Crystal record: Pb3Mn2Si4O14 (P321)

The starting structure is that of Pb3Ga2Ge4O14 (P321), with Ga replaced by Mn, and Ge replaced by Si.

VASP relaxed the atoms and the lattice in PBE+U, with PBE PAW potentials (O, Si, Mn_pv, Pb_d), a 520 eV cutoff, Gaussian smearing of 0.05 eV, U = 3.9 eV on Mn d and 3×3×5 k-points along the computed cell's own vectors. r2SCAN was run once at that geometry, with no U, from the same starting spins. The spins are collinear and spin–orbit coupling is left out, so no moment has an orbital part. An atom's moment is the part within a sphere round it, so the atoms' moments needn't add up to the cell's. In a test, such moments on V to Ni lay typically 0.2 to 0.4 μB from measured ordered moments. In a test, a search of spin orders like the one below ended with antiparallel spins for three in four known antiferromagnets, and with parallel ones for seven in eight ferromagnets.

Computing times, on virtual CPUs of a shared Intel Xeon server
Method | k-points | Work | Runs | Total CPU time
PBE+U (VASP) | 3×3×5 | 1 cell of 23 atoms, relaxed | 3 | 39 min
r2SCAN (VASP) | 3×3×5 | 1 cell of 23 atoms, fixed geometry | 1 | 34 min
A total includes any relaxation, mostly from another method's geometry, and further runs for band edges, spin states, other properties or references, whose cells and meshes can differ.

A machine-learned potential finds that the relaxed structure, once disturbed, distorts and gains about 28 meV per atom or more. The PBE+U formation energy is against the pure elements, each relaxed by the same method but with no U on Mn. It includes the fitted corrections of Wang et al. (2021) that the Materials Project uses: −0.687 eV for each O and −1.668 eV for each Mn. In a test on known compounds, such values lay typically 0.05 eV per atom from measured enthalpies, and over 0.18 in one case of ten. It doesn't show whether the crystal is stable against other compounds.

Property | Method and value
Net spin moment of the 23-atom cell | PBE+U gives 8.00 μB, r2SCAN gives 8.00 μB
Formation energy | PBE+U gives −2.429 eV/atom
Volume | PBE+U gives 13.14 Å³ per atom

In PBE+U the state given has parallel spins, and a gap at the computed k-points. Its spins started with sizes of 5 μB on Mn. The crystal was first relaxed from a start with parallel spins, and one other pattern of signs was then tried at that geometry. The first state is the one given. The other had antiparallel spins that cancel, and lay within 1 meV per atom of Mn of it, above or below. So small a difference leaves the true order open. The relaxation kept the symmetry of the atoms and their starting spins. Any distortions of under 0.02 Å were then averaged out.

The crystal is trigonal (P321). Its 23-atom cell in extended XYZ format, in Å:
23
Lattice="8.7613 0 0 -4.3807 7.5875 0 0 0 4.5471" pbc="T T T"
O 4.381 2.529 3.905
O 1.831 5.565 2.934
O -1.354 6.39 2.934
O 3.115 6.864 1.049
O 0.007 1.458 1.049
O 6.211 2.022 1.613
O 7.496 0.723 3.498
O 3.026 1.197 1.613
O 3.904 4.368 1.613
O -3.122 6.853 1.049
O 4.387 6.13 3.498
O -0.476 3.22 2.934
O 0 5.058 0.642
O 1.259 0.734 3.498
Si 2.12 0 2.274
Si 0 0 0
Si -1.06 1.836 2.274
Si 3.321 5.752 2.274
Mn 4.381 2.529 2.116
Mn 0 5.058 2.431
Pb 5.376 0 0
Pb -2.688 4.656 0
Pb 1.693 2.932 0

Spin moments in μB, in the same order of atoms:
PBE+U: −0.07 0.02 0.02 0.00 0.00 0.02 0.00 0.02 0.02 0.00 0.00 0.02 −0.07 0.00 0.01 0.00 0.01 0.01 3.84 3.84 0.00 0.00 0.00
r2SCAN: 0.00 0.04 0.04 0.00 0.00 0.04 0.00 0.04 0.04 0.00 0.00 0.04 0.00 0.00 0.01 0.00 0.01 0.01 3.66 3.66 0.00 0.00 0.00